Relaxed structures: W2MoO9

Shear strain was applied to W2MoO9 between [001] and [010]. The strain is the decrease of the right angle between them, in hundredths of a radian. Indices refer to the conventional cell of the ordered crystal (Cmmm). On the hexagonal axes of the simpler crystal in which Mo and W aren't told apart, [001] is of the type <0001> and [010] is of the type <10-10>. Only the atoms relaxed in the strained cells.

W2MoO9 (Cmmm), +0.75% shear strain between [001] and [010], relaxed in PBEsol (VASP):
{"group": "C2/m", "cell": {"a": 12.797, "b": 7.407, "c": 3.803, "beta": 90.43}, "sites": [["Mo", "2b", 0, 0.5, 0], ["O", "2d", 0, 0.5, 0.5], ["O", "4f", 0.25, 0.25, 0.5], ["O", "4i", 0.2142, 0, 0.9992], ["O", "8j", 0.1072, 0.3231, 0.9996], ["W", "4e", 0.25, 0.25, 0]]}

W2MoO9 (Cmmm), +1.5% shear strain between [001] and [010], relaxed in PBEsol (VASP):
{"group": "C2/m", "cell": {"a": 12.797, "b": 7.407, "c": 3.803, "beta": 90.86}, "sites": [["Mo", "2b", 0, 0.5, 0], ["O", "2d", 0, 0.5, 0.5], ["O", "4f", 0.25, 0.25, 0.5], ["O", "4i", 0.2142, 0, 0.9983], ["O", "8j", 0.1072, 0.3231, 0.9991], ["W", "4e", 0.25, 0.25, 0]]}

W2MoO9 (Cmmm), +2.25% shear strain between [001] and [010], relaxed in PBEsol (VASP):
{"group": "C2/m", "cell": {"a": 12.798, "b": 7.407, "c": 3.803, "beta": 91.29}, "sites": [["Mo", "2b", 0, 0.5, 0], ["O", "2d", 0, 0.5, 0.5], ["O", "4f", 0.25, 0.25, 0.5], ["O", "4i", 0.2142, 0, 0.9975], ["O", "8j", 0.1072, 0.3231, 0.9987], ["W", "4e", 0.25, 0.25, 0]]}
